Relaxed structures: Sc2Ag3

In Sc2Ag3, every Sc atom was replaced by Y or Zr. Each began in the structure of Sc2Ag3, and the atoms and the lattice relaxed within its symmetry.

Sc2Ag3 (I4/mmm), relaxed in rev-vdW-DF2 (VASP):
{"group": "I4/mmm", "cell": {"a": 3.507, "c": 15.458}, "sites": [["Ag", "2a", 0, 0, 0], ["Ag", "4e", 0, 0, 0.2016], ["Sc", "4e", 0, 0, 0.394]]}

Sc2Ag3 (I4/mmm), relaxed in GAM (VASP):
{"group": "I4/mmm", "cell": {"a": 3.562, "c": 16.335}, "sites": [["Ag", "2a", 0, 0, 0], ["Ag", "4e", 0, 0, 0.2029], ["Sc", "4e", 0, 0, 0.3957]]}

Sc2Ag3 (I4/mmm), relaxed in r2SCAN+D3(BJ)-ATM (our DFT code):
{"group": "I4/mmm", "cell": {"a": 3.489, "c": 15.551}, "sites": [["Ag", "2a", 0, 0, 0], ["Ag", "4e", 0, 0, 0.2023], ["Sc", "4e", 0, 0, 0.3939]]}

Sc2Ag3 (I4/mmm), relaxed in LDA (SIESTA):
{"group": "I4/mmm", "cell": {"a": 3.425, "c": 15.119}, "sites": [["Ag", "2a", 0, 0, 0], ["Ag", "4e", 0, 0, 0.2017], ["Sc", "4e", 0, 0, 0.3942]]}

Y2Ag3 (I4/mmm), relaxed in PBEsol (our DFT code):
{"group": "I4/mmm", "cell": {"a": 3.629, "c": 16.368}, "sites": [["Ag", "2a", 0, 0, 0], ["Ag", "4e", 0, 0, 0.2074], ["Y", "4e", 0, 0, 0.3921]]}

Y2Ag3 (I4/mmm), relaxed in rev-vdW-DF2 (VASP):
{"group": "I4/mmm", "cell": {"a": 3.658, "c": 16.462}, "sites": [["Ag", "2a", 0, 0, 0], ["Ag", "4e", 0, 0, 0.2064], ["Y", "4e", 0, 0, 0.3921]]}

Y2Ag3 (I4/mmm), relaxed in GAM (VASP):
{"group": "I4/mmm", "cell": {"a": 3.725, "c": 17.376}, "sites": [["Ag", "2a", 0, 0, 0], ["Ag", "4e", 0, 0, 0.2081], ["Y", "4e", 0, 0, 0.3935]]}

Y2Ag3 (I4/mmm), relaxed in r2SCAN+D3(BJ)-ATM (our DFT code):
{"group": "I4/mmm", "cell": {"a": 3.651, "c": 16.544}, "sites": [["Ag", "2a", 0, 0, 0], ["Ag", "4e", 0, 0, 0.2075], ["Y", "4e", 0, 0, 0.3922]]}

Y2Ag3 (I4/mmm), relaxed in HSE06 (our DFT code):
{"group": "I4/mmm", "cell": {"a": 3.672, "c": 16.835}, "sites": [["Ag", "2a", 0, 0, 0], ["Ag", "4e", 0, 0, 0.2078], ["Y", "4e", 0, 0, 0.3923]]}

Y2Ag3 (I4/mmm), relaxed in HISS (our DFT code):
{"group": "I4/mmm", "cell": {"a": 3.675, "c": 16.868}, "sites": [["Ag", "2a", 0, 0, 0], ["Ag", "4e", 0, 0, 0.2083], ["Y", "4e", 0, 0, 0.3924]]}

Y2Ag3 (I4/mmm), relaxed in LDA (SIESTA):
{"group": "I4/mmm", "cell": {"a": 3.56, "c": 16.147}, "sites": [["Ag", "2a", 0, 0, 0], ["Ag", "4e", 0, 0, 0.2076], ["Y", "4e", 0, 0, 0.3925]]}

Zr2Ag3 (I4/mmm), relaxed in PBEsol (our DFT code):
{"group": "I4/mmm", "cell": {"a": 3.457, "c": 15.744}, "sites": [["Ag", "2a", 0, 0, 0], ["Ag", "4e", 0, 0, 0.2048], ["Zr", "4e", 0, 0, 0.3952]]}

Zr2Ag3 (I4/mmm), relaxed in rev-vdW-DF2 (VASP):
{"group": "I4/mmm", "cell": {"a": 3.476, "c": 15.91}, "sites": [["Ag", "2a", 0, 0, 0], ["Ag", "4e", 0, 0, 0.2045], ["Zr", "4e", 0, 0, 0.3954]]}

Zr2Ag3 (I4/mmm), relaxed in GAM (VASP):
{"group": "I4/mmm", "cell": {"a": 3.505, "c": 16.694}, "sites": [["Ag", "2a", 0, 0, 0], ["Ag", "4e", 0, 0, 0.205], ["Zr", "4e", 0, 0, 0.3972]]}

Zr2Ag3 (I4/mmm), relaxed in r2SCAN+D3(BJ)-ATM (our DFT code):
{"group": "I4/mmm", "cell": {"a": 3.48, "c": 15.852}, "sites": [["Ag", "2a", 0, 0, 0], ["Ag", "4e", 0, 0, 0.2047], ["Zr", "4e", 0, 0, 0.3954]]}

Zr2Ag3 (I4/mmm), relaxed in HISS (our DFT code):
{"group": "I4/mmm", "cell": {"a": 3.519, "c": 15.763}, "sites": [["Ag", "2a", 0, 0, 0], ["Ag", "4e", 0, 0, 0.2039], ["Zr", "4e", 0, 0, 0.3961]]}

Zr2Ag3 (I4/mmm), relaxed in LDA (SIESTA):
{"group": "I4/mmm", "cell": {"a": 3.41, "c": 15.613}, "sites": [["Ag", "2a", 0, 0, 0], ["Ag", "4e", 0, 0, 0.2049], ["Zr", "4e", 0, 0, 0.3953]]}

Y2Ag3 (I4/mmm), held on the lattice of Sc2Ag3, relaxed in r2SCAN (our DFT code):
{"group": "I4/mmm", "cell": {"a": 3.504, "c": 15.604}, "sites": [["Ag", "2a", 0, 0, 0], ["Ag", "4e", 0, 0, 0.2066], ["Y", "4e", 0, 0, 0.3937]]}

Y2Ag3 (I4/mmm), held on the lattice of Sc2Ag3, relaxed in PBEsol (our DFT code):
{"group": "I4/mmm", "cell": {"a": 3.482, "c": 15.343}, "sites": [["Ag", "2a", 0, 0, 0], ["Ag", "4e", 0, 0, 0.2061], ["Y", "4e", 0, 0, 0.3939]]}

Y2Ag3 (I4/mmm), held on the lattice of Sc2Ag3, relaxed in rev-vdW-DF2 (VASP):
{"group": "I4/mmm", "cell": {"a": 3.507, "c": 15.458}, "sites": [["Ag", "2a", 0, 0, 0], ["Ag", "4e", 0, 0, 0.2057], ["Y", "4e", 0, 0, 0.3938]]}

Y2Ag3 (I4/mmm), held on the lattice of Sc2Ag3, relaxed in GAM (VASP):
{"group": "I4/mmm", "cell": {"a": 3.562, "c": 16.335}, "sites": [["Ag", "2a", 0, 0, 0], ["Ag", "4e", 0, 0, 0.2072], ["Y", "4e", 0, 0, 0.3939]]}

Y2Ag3 (I4/mmm), held on the lattice of Sc2Ag3, relaxed in r2SCAN+D3(BJ)-ATM (our DFT code):
{"group": "I4/mmm", "cell": {"a": 3.489, "c": 15.551}, "sites": [["Ag", "2a", 0, 0, 0], ["Ag", "4e", 0, 0, 0.2066], ["Y", "4e", 0, 0, 0.3937]]}

Y2Ag3 (I4/mmm), held on the lattice of Sc2Ag3, relaxed in HISS (our DFT code):
{"group": "I4/mmm", "cell": {"a": 3.506, "c": 15.813}, "sites": [["Ag", "2a", 0, 0, 0], ["Ag", "4e", 0, 0, 0.2072], ["Y", "4e", 0, 0, 0.3934]]}

Y2Ag3 (I4/mmm), held on the lattice of Sc2Ag3, relaxed in LDA (SIESTA):
{"group": "I4/mmm", "cell": {"a": 3.425, "c": 15.115}, "sites": [["Ag", "2a", 0, 0, 0], ["Ag", "4e", 0, 0, 0.206], ["Y", "4e", 0, 0, 0.3943]]}
